Al2TeO6 (Cmmm)

This crystal was modelled from Cr2TeO6 (P42/mnm) by replacing Cr by Al, then rearranging the Al and Te atoms into a pattern of space group Cmmm.

Quantum ESPRESSO relaxed the cell in PBE, with SPMS 1.0 norm-conserving PBE pseudopotentials, cutoffs of 80 Ry for the orbitals and 320 Ry for the density, and Gaussian smearing of 0.02 eV. That geometry also served for the hybrid HSE06@PBE (GPAW) and r2SCAN (VASP). A copy was also relaxed with the machine-learned potential MACE-MPA-0+D3(BJ).

Computing times, on virtual CPUs of a shared server
Method | k-points | One run
PBE (Quantum ESPRESSO) | 5×5×3 | 2.3 min on 8 CPUs
r2SCAN (VASP) | 5×5×3 | not given
HSE06@PBE (GPAW) | 3×3×2 | not given
MACE-MPA-0+D3(BJ) | n/a | under 1 s on 1 CPU
One run is the wall time to compute the 18-atom cell from scratch, at fixed geometry with those k-points, plus any analysis of its bands, orbitals and charges, which differs between methods.

Spin-orbit coupling is left out of the properties listed below, though the crystal holds Te.

The crystal is orthorhombic, Cmmm (No. 65), with a = 6.253 Å, b = 6.520 Å, c = 8.929 Å. Its sites are O 8o (0.189, 0, 0.335), 8n (0, 0.302, 0.166), 4g (0.200, 0, 0), 4j (0, 0.304, 1/2); Al 2b (0, 1/2, 0), 4k (0, 0, 0.152), 2d (0, 0, 1/2); Te 4l (0, 1/2, 0.323). Al has 6 O at 1.85 to 2.02 Å; Te has 6 O at 1.90 to 2.03 Å.

Band gap (eV): PBE gives 0.46, HSE06@PBE gives 2.17, r2SCAN gives 0.93
Formation energy (eV/atom): PBE gives −1.991, MACE-MPA-0+D3(BJ) gives −2.331
Volume per atom (Å³): PBE gives 10.11, MACE-MPA-0+D3(BJ) gives 9.89
Bulk modulus (GPa): MACE-MPA-0+D3(BJ) gives 204

In PBE the gap is direct; the valence edge is mainly O p; the conduction edge is mainly O p and Te s. In VASP, PBE gives a band gap of 0.56 eV.

At 0 K, MACE-MPA-0+D3(BJ) finds no imaginary vibration in a supercell of 72 atoms. In PBE another ordering, of space group P42/mnm, lies 78 meV/atom lower.